Relaxed structures: Sb2Se2Te

In Sb2Se2Te, one Se atom in 14 was replaced by C or O. All runs used one cell of 35 atoms, in which the atoms and the lattice relaxed.

C substituting for Se in Sb2Se2Te (R-3m), 1 in 14, relaxed in r2SCAN+D3(BJ) (VASP):
{"group": "R3", "cell": {"a": 10.739, "c": 29.452}, "sites": [["C", "3a", 0, 0, 0.0564], ["Sb", "3a", 0, 0, 0.6898], ["Sb", "3a", 0, 0, 0.8801], ["Sb", "9b", 0.0413, 0.2332, 0.5515], ["Sb", "9b", 0.0527, 0.2383, 0.3568], ["Sb", "9b", 0.1435, 0.7155, 0.8812], ["Sb", "9b", 0.1716, 0.7076, 0.6957], ["Se", "3a", 0, 0, 0.4977], ["Se", "9b", 0.04, 0.2371, 0.7417], ["Se", "9b", 0.0494, 0.2353, 0.1629], ["Se", "9b", 0.1404, 0.7107, 0.4965], ["Se", "9b", 0.1512, 0.724, 0.0751], ["Te", "3a", 0, 0, 0.2849], ["Te", "9b", 0.0487, 0.2408, 0.9519], ["Te", "9b", 0.1389, 0.71, 0.284]]}

C substituting for Se in Sb2Se2Te (R-3m), 1 in 14, relaxed in rev-vdW-DF2 (VASP):
{"group": "R3", "cell": {"a": 10.831, "c": 29.087}, "sites": [["C", "3a", 0, 0, 0.0594], ["Sb", "3a", 0, 0, 0.6908], ["Sb", "3a", 0, 0, 0.8793], ["Sb", "9b", 0.0403, 0.2334, 0.5494], ["Sb", "9b", 0.0538, 0.2397, 0.3573], ["Sb", "9b", 0.142, 0.7148, 0.8802], ["Sb", "9b", 0.1702, 0.7076, 0.6976], ["Se", "3a", 0, 0, 0.4939], ["Se", "9b", 0.0433, 0.2389, 0.7444], ["Se", "9b", 0.0474, 0.2349, 0.1603], ["Se", "9b", 0.1424, 0.7149, 0.494], ["Se", "9b", 0.1494, 0.7232, 0.0776], ["Te", "3a", 0, 0, 0.2849], ["Te", "9b", 0.0486, 0.2408, 0.9515], ["Te", "9b", 0.1371, 0.7077, 0.2849]]}

O substituting for Se in Sb2Se2Te (R-3m), 1 in 14, relaxed in r2SCAN+D3(BJ) (VASP):
{"group": "R3", "cell": {"a": 10.845, "c": 29.536}, "sites": [["O", "3a", 0, 0, 0.0414], ["Sb", "3a", 0, 0, 0.6865], ["Sb", "3a", 0, 0, 0.8849], ["Sb", "9b", 0.0487, 0.2323, 0.3625], ["Sb", "9b", 0.0576, 0.2393, 0.5514], ["Sb", "9b", 0.1482, 0.7082, 0.8802], ["Sb", "9b", 0.1702, 0.7193, 0.6864], ["Se", "3a", 0, 0, 0.501], ["Se", "9b", 0.0437, 0.2444, 0.7398], ["Se", "9b", 0.0441, 0.2302, 0.1634], ["Se", "9b", 0.1451, 0.7197, 0.4993], ["Se", "9b", 0.1457, 0.7175, 0.0767], ["Te", "3a", 0, 0, 0.2828], ["Te", "9b", 0.0525, 0.2448, 0.9529], ["Te", "9b", 0.1347, 0.7067, 0.2884]]}

O substituting for Se in Sb2Se2Te (R-3m), 1 in 14, relaxed in rev-vdW-DF2 (VASP):
{"group": "R3", "cell": {"a": 10.906, "c": 29.028}, "sites": [["O", "3a", 0, 0, 0.3316], ["Sb", "3a", 0, 0, 0.1685], ["Sb", "3a", 0, 0, 0.977], ["Sb", "9b", 0.0503, 0.2376, 0.8344], ["Sb", "9b", 0.0513, 0.2369, 0.6466], ["Sb", "9b", 0.1437, 0.7096, 0.1663], ["Sb", "9b", 0.1644, 0.7134, 0.9756], ["Se", "3a", 0, 0, 0.7814], ["Se", "9b", 0.0452, 0.2326, 0.4469], ["Se", "9b", 0.0477, 0.2428, 0.0294], ["Se", "9b", 0.1438, 0.7189, 0.3637], ["Se", "9b", 0.1442, 0.7178, 0.7815], ["Te", "3a", 0, 0, 0.571], ["Te", "9b", 0.0501, 0.244, 0.2383], ["Te", "9b", 0.135, 0.7057, 0.5742]]}
